Computed properties of TaNbGa6 (P4/mmm)

The starting structure is that of TaGa3 (I4/mmm), with 1/2 of the Ta replaced by Nb in one ordered arrangement.

VASP relaxed the cell in r2SCAN, with PBE PAW potentials (Ga_d, Nb_sv, Ta_pv), a 450 eV cutoff, Gaussian smearing of 0.1 eV. A copy was also relaxed with PBEsol (GPAW) and the machine-learned potential PET-OMat-S.

Computing times, on virtual CPUs of a shared Intel Xeon server
Method | k-points | One run
r2SCAN (VASP) | 10×10×4 | not given
r2SCAN (GPAW) | 10×10×4 | 4.7 min on 2 CPUs
PBEsol (GPAW) | 10×10×4 | 1.8 min on 2 CPUs
MS2 (GPAW) | 10×10×4 | 1.9 min on 4 CPUs
PET-OMat-S | n/a | under 1 s on 1 CPU
One run is the wall time to compute the 8-atom cell from scratch, at fixed geometry with those k-points, plus any analysis of its bands, orbitals and charges, which differs between methods.

The density of states is a broadened average over interpolated bands, and can be 20% or more from the value at the Fermi level itself.

The crystal is tetragonal (P4/mmm). Its primitive cell in fractional coordinates:
a, b, c = 3.79, 3.79, 8.69 Å; α, β, γ = 90°, 90°, 90°
Ga 0 0 0.5
Ga 0 0.5 0.2495
Ga 0.5 0 0.2495
Ga 0.5 0.5 0
Ga 0.5 0 0.7505
Ga 0 0.5 0.7505
Nb 0.5 0.5 0.5
Ta 0 0 0

At 0 K, PBEsol finds no imaginary vibration at the zone centre.

Property | Method and value
Formation energy (eV/atom) | r2SCAN gives −0.277, PBEsol gives −0.308, PET-OMat-S gives −0.229
Volume per atom (Å³) | r2SCAN gives 15.60, PBEsol gives 15.54, PET-OMat-S gives 16.06
Bulk modulus (GPa) | PBEsol gives 143, PET-OMat-S gives 126
Density of states at E_F (states/eV per atom) | r2SCAN gives 0.13, PBEsol gives 0.15
Shear modulus (GPa) | PBEsol gives 95, PET-OMat-S gives 78
Debye temperature from elasticity (K) | PBEsol gives 424, PET-OMat-S gives 386
Highest phonon at Γ (cm⁻¹) | PBEsol gives 248, PET-OMat-S gives 239

It has no band gap in r2SCAN, and the states at the Fermi level are mainly Nb d and Ta d.